Relaxed structures: TiF

The crystal structure of TiF at 10 GPa was changed from P42/mmc to wurtzite, P63/mmc, rocksalt or zinc blende. The composition was held, and the atoms and the lattice relaxed at 10 GPa within each structure's symmetry.

TiF (P63mc), at 10 GPa, spin-polarized, relaxed in LDA (Quantum ESPRESSO):
{"group": "P6_3mc", "cell": {"a": 2.701, "c": 6.934}, "sites": [["F", "2b", "1/3", "2/3", 0.3343], ["Ti", "2b", "1/3", "2/3", 0.0417]]}

TiF (P63/mmc), at 10 GPa, relaxed in LDA (Quantum ESPRESSO):
{"group": "P6_3/mmc", "cell": {"a": 2.624, "c": 6.657}, "sites": [["F", "2c", "1/3", "2/3", 0.25], ["Ti", "2a", 0, 0, 0]]}

TiF (Fm-3m), at 10 GPa, relaxed in LDA (Quantum ESPRESSO):
{"group": "Fm-3m", "cell": {"a": 4.359}, "sites": [["F", "4b", 0, 0, 0.5], ["Ti", "4a", 0, 0, 0]]}

TiF (F-43m), at 10 GPa, relaxed in LDA (Quantum ESPRESSO):
{"group": "F-43m", "cell": {"a": 4.619}, "sites": [["F", "4d", 0.25, 0.25, 0.75], ["Ti", "4a", 0, 0, 0]]}
